Relaxed structures: SnGeSe4

In a sheet of SnGeSe4, every Se atom was replaced by O, S or Te. Each began in the structure of SnGeSe4, and the atoms and the in-plane lattice relaxed within its symmetry.

A sheet of SnGeSe4, relaxed in vdW-DF-cx (VASP):
6
Lattice="3.7037 0 0 0 6.4361 0 0 0 16.1755" pbc="T T F"
Se 1.852 1.164 6.51
Se 0 4.215 6.548
Sn 0 0 8.088
Ge 1.852 3.218 8.088
Se 0 2.221 9.628
Se 1.852 5.273 9.666

A sheet of SnGeO4, relaxed in r2SCAN (VASP):
6
Lattice="3.0361 0 0 0 5.2634 0 0 0 15.4352" pbc="T T F"
O 1.518 0.994 6.734
O 0 3.418 6.745
Sn 0 0 7.718
Ge 1.518 2.632 7.718
O 0 1.846 8.69
O 1.518 4.27 8.701

A sheet of SnGeS4, relaxed in r2SCAN (VASP):
6
Lattice="3.5441 0 0 0 6.1549 0 0 0 15.9575" pbc="T T F"
S 1.772 1.126 6.54
S 0 4.021 6.576
Sn 0 0 7.979
Ge 1.772 3.077 7.979
S 0 2.134 9.381
S 1.772 5.029 9.417

A sheet of SnGeS4, relaxed in vdW-DF-cx (VASP):
6
Lattice="3.5315 0 0 0 6.1442 0 0 0 15.9575" pbc="T T F"
S 1.766 1.121 6.514
S 0 4.017 6.552
Sn 0 0 7.979
Ge 1.766 3.072 7.979
S 0 2.127 9.405
S 1.766 5.024 9.444

A sheet of SnGeTe4, unstable to distortion according to a learned potential, relaxed in vdW-DF-cx (VASP):
6
Lattice="3.896 0 0 0 6.879 0 0 0 16.3967" pbc="T T F"
Te 1.948 1.22 6.4
Te 0 4.53 6.456
Sn 0 0 8.198
Ge 1.948 3.439 8.198
Te 0 2.349 9.941
Te 1.948 5.658 9.997

A sheet of SnGeS4, held on the lattice of SnGeSe4, relaxed in r2SCAN (VASP):
6
Lattice="3.7225 0 0 0 6.4611 0 0 0 16.1755" pbc="T T F"
S 1.861 1.18 6.712
S 0 4.222 6.73
Sn 0 0 8.088
Ge 1.861 3.231 8.088
S 0 2.239 9.445
S 1.861 5.281 9.464

A sheet of SnGeS4, held on the lattice of SnGeSe4, relaxed in PBEsol (GPAW):
6
Lattice="3.687 0 0 0 6.3978 0 0 0 16.1755" pbc="T T F"
S 1.844 1.173 6.699
S 0 4.176 6.721
Sn 0 0 8.088
Ge 1.844 3.199 8.088
S 0 2.222 9.455
S 1.844 5.225 9.476

A sheet of SnGeS4, held on the lattice of SnGeSe4, relaxed in vdW-DF-cx (VASP):
6
Lattice="3.7041 0 0 0 6.4356 0 0 0 16.1755" pbc="T T F"
S 1.852 1.172 6.682
S 0 4.208 6.708
Sn 0 0 8.088
Ge 1.852 3.218 8.088
S 0 2.227 9.468
S 1.852 5.264 9.494
